Relaxed structures: LiTlGe

Films of LiTlGe with (10-10) faces were cut to different thicknesses. Each has the bulk's composition, and bare surfaces. Indices refer to the conventional cell of the ordered crystal (P63mc). The in-plane lattice was held at the bulk's, and all atoms relaxed.

The (10-10) surface of LiTlGe (P63mc), 3.9 Å film, relaxed in PBEsol (GPAW):
6
Lattice="4.4915 0 0 0 7.4013 0 0 0 15.5949" pbc="T T F"
Tl 0 2.466 5.806
Li 2.246 6.169 7.349
Ge 0 0.617 7.799
Ge 0 4.318 7.796
Li 2.246 2.468 8.245
Tl 0 6.166 9.788

The (10-10) surface of LiTlGe (P63mc), 7.8 Å film, relaxed in PBEsol (GPAW):
12
Lattice="4.4915 0 0 0 7.4013 0 0 0 19.4873" pbc="T T F"
Li 2.246 5.814 6.905
Ge 0 7.258 7.08
Tl 0 2.718 7.174
Li 2.246 0.912 8.21
Ge 0 5.319 8.619
Tl 2.246 3.885 9.353
Tl 0 0.184 10.135
Ge 2.246 1.618 10.869
Li 0 4.612 11.278
Tl 2.246 6.418 12.314
Ge 2.246 3.557 12.408
Li 0 2.113 12.582

The (10-10) surface of LiTlGe (P63mc), 11.7 Å film, relaxed in PBEsol (GPAW):
18
Lattice="4.4915 0 0 0 7.4013 0 0 0 23.3797" pbc="T T F"
Tl 0 2.901 6.824
Ge 0 6.317 6.836
Li 2.246 0.518 7.181
Li 2.246 4.941 7.333
Ge 0 5.051 8.994
Tl 0 0.573 9.114
Tl 2.246 3.916 10.172
Ge 2.246 1.148 10.551
Li 0 6.091 11.575
Li 0 2.39 11.805
Ge 2.246 4.849 12.829
Tl 2.246 0.215 13.208
Tl 0 4.274 14.266
Ge 0 1.35 14.386
Li 2.246 1.24 16.046
Li 2.246 4.219 16.198
Ge 0 2.616 16.543
Tl 0 6.601 16.556

The (10-10) surface of LiTlGe (P63mc), 15.6 Å film, relaxed in PBEsol (GPAW):
24
Lattice="4.4915 0 0 0 7.4013 0 0 0 27.2721" pbc="T T F"
Tl 0 2.818 6.769
Ge 0 6.048 6.823
Li 2.246 0.315 7.06
Li 2.246 4.74 7.441
Tl 0 0.419 9
Ge 0 4.902 9.064
Tl 2.246 3.793 10.264
Ge 2.246 1.021 10.43
Li 0 5.986 11.619
Li 0 2.135 11.755
Ge 2.246 4.707 12.906
Tl 2.246 0.123 13.038
Tl 0 3.824 14.234
Ge 0 1.006 14.366
Li 2.246 5.836 15.517
Li 2.246 2.285 15.653
Ge 0 4.722 16.842
Tl 0 0.092 17.008
Ge 2.246 1.201 18.208
Tl 2.246 4.12 18.272
Li 0 1.039 19.831
Li 0 4.016 20.212
Ge 2.246 2.347 20.449
Tl 2.246 6.519 20.503
